Computed properties of Mn2Ni4ZnSi (R-3m)

Mn2Ni4ZnSi was modelled from Mn2Ni4HgSi (C2/m; itself made from Ni2MnGa by substitution) by replacing Hg by Zn.

Method
We optimised the atoms and lattice with plane-wave PBEsol in Quantum ESPRESSO, keeping the symmetry. For comparison we relaxed it with the machine-learned potential SevenNet-l3i5.

Computing times, on virtual CPUs of a shared server
Method | k-points | One run
PBEsol (Quantum ESPRESSO) | 10×10×10 | 6.4 min on 16 CPUs
SevenNet-l3i5 | n/a | 1 s on 1 CPU
One run is the wall time to compute the 8-atom cell from scratch, at fixed geometry with those k-points, plus any analysis of its bands, orbitals and charges, which differs between methods.

The density of states is a broadened average over interpolated bands, and can be 20% or more from the value at the Fermi level itself. The formation energy's elemental references include antiferromagnetic fcc Mn. The spins were started parallel, and another order may lie lower.

Structure
data_Mn2Ni4ZnSi
_symmetry_space_group_name_H-M 'R-3m'
_symmetry_Int_Tables_number 166
_cell_length_a 3.997
_cell_length_b 3.997
_cell_length_c 19.579
_cell_angle_alpha 90
_cell_angle_beta 90
_cell_angle_gamma 120
loop_
_atom_site_label
_atom_site_fract_x
_atom_site_fract_y
_atom_site_fract_z
Si1 0 0 0
Mn1 0 0 0.2477
Ni1 0 0 0.1207
Ni2 0 0 0.3712
Zn1 0 0 0.5

Properties
Property | PBEsol | SevenNet-l3i5
Formation energy (eV/atom) | −0.279 | −0.311
Spin moment per atom (μB) | 1.00 | n/a
Volume per atom (Å³) | 11.28 | 11.70
Bulk modulus (GPa) | n/a | 146
Density of states at E_F (states/eV per atom) | 0.62 | n/a

It has no band gap in PBEsol, and the states at the Fermi level are mainly Ni d and Mn d.

Stability
At 0 K, SevenNet-l3i5 finds no imaginary vibration in a supercell of 32 atoms.